CrCo2Fe (P4/mmm)

CrCo2Fe was derived from NbRu2Fe (P4/mmm) by replacing Ru by Co, then replacing Nb by Cr.

How was it computed?
The DFT code relaxed the cell in PBEsol, with the DFT code's soft PAW datasets, plane waves to 420 eV, Gaussian smearing of 0.1 eV. A copy was also relaxed with the machine-learned potential MACE-MPA-0.

Computing times, on virtual CPUs of a shared AMD EPYC server
Method | k-points | One run
PBEsol | 14×14×3 | 70 s on 1 CPU
MACE-MPA-0 | n/a | under 1 s on 1 CPU
PBEsol+DMFT (w2dynamics) | 26×26×10 | not given
One run is the wall time to compute the 8-atom cell from scratch, at fixed geometry with those k-points, plus any analysis of its bands, orbitals and charges, which differs between methods. DMFT's k-points and times are for primitive cells, which can have fewer atoms, and one run covers its bands and all the iterations of its loop.

The cell's proportions changed by 25% as it relaxed. The density of states is a broadened average over interpolated bands, and can be 20% or more from the value at the Fermi level itself. Bulk CrCo2Fe was computed with one antiparallel order, which can lower its symmetry. At its relaxed geometry under PBEsol, the parallel order ends within 15 meV per magnetic atom, so the true order is left open.

Where are the atoms?
The crystal is tetragonal (P4/mmm). Its 8-atom cell in POSCAR format:
CrCo2Fe
1.0
2.4464 0 0
0 2.4464 0
0 0 13.8949
Fe Cr Co
2 2 4
Direct
0 0 0.25
0 0 0.75
0 0 0
0 0 0.5
0.5 0.5 0.1239
0.5 0.5 0.3761
0.5 0.5 0.6239
0.5 0.5 0.8761

What is known of its stability?
At 0 K, PBEsol finds no imaginary vibration at the zone centre. In PBEsol it is unstable against its elements.

What does the calculation predict?
Property | Method and value
Formation energy (eV/atom) | PBEsol gives 0.032, MACE-MPA-0 gives 0.067
Volume per atom (Å³) | PBEsol gives 10.40, MACE-MPA-0 gives 11.15
Bulk modulus (GPa) | PBEsol gives 243, MACE-MPA-0 gives 158
Density of states within 0.4 eV of E_F (states/eV per atom) | PBEsol gives 1.29

It has no band gap in PBEsol, and the states at the Fermi level are mainly Co d, Fe d and Cr d. r2SCAN in a DFT program has no result, as it relaxes the crystal to another structure. The hybrid HISS in a DFT program has no result, as it relaxes the crystal to another structure. Dynamical mean-field theory (PBEsol+DMFT in w2dynamics; U = 7.3 eV and J = 0.88 eV on Co d; U = 4.5 eV and J = 0.7 eV on Cr d; U = 6.6 eV and J = 0.82 eV on Fe d) describes the paramagnet at 600 K. Such results depend on U and J. The paramagnet is a metal whose quasiparticles are damped, so its mass enhancement is rough. It has a mass enhancement of 2.3 and unscreened d moments of up to 1.4 μB.